Relaxed structures: Al2NP

Films of Al2NP with (11-20) faces were cut to different thicknesses. Each has the bulk's composition, and bare surfaces. Indices refer to the conventional cell of the ordered crystal (P3m1). The in-plane lattice was held at the bulk's, and all atoms relaxed.

The (11-20) surface of Al2NP (P3m1), 8.6 Å film, relaxed in PBEsol (VASP):
20
Lattice="5.7803 0 0 0 5.9847 0 0 0 19.9126" pbc="T T F"
P 0.716 2.808 5.942
Al 5.455 4.701 6.65
N 3.689 4.788 7.018
Al 2.72 3.243 7.101
Al 5.53 2.118 8.015
P 0.804 0.08 8.086
Al 3.191 0.042 8.329
N 3.621 2.016 8.317
P 0.778 3.018 9.956
Al 3.247 3.069 9.956
N 3.673 5.073 9.956
Al 5.587 5.109 9.956
Al 3.191 0.042 11.584
N 3.621 2.016 11.595
P 0.804 0.08 11.827
Al 5.53 2.118 11.897
Al 2.72 3.243 12.812
N 3.689 4.788 12.894
Al 5.455 4.701 13.262
P 0.716 2.808 13.971
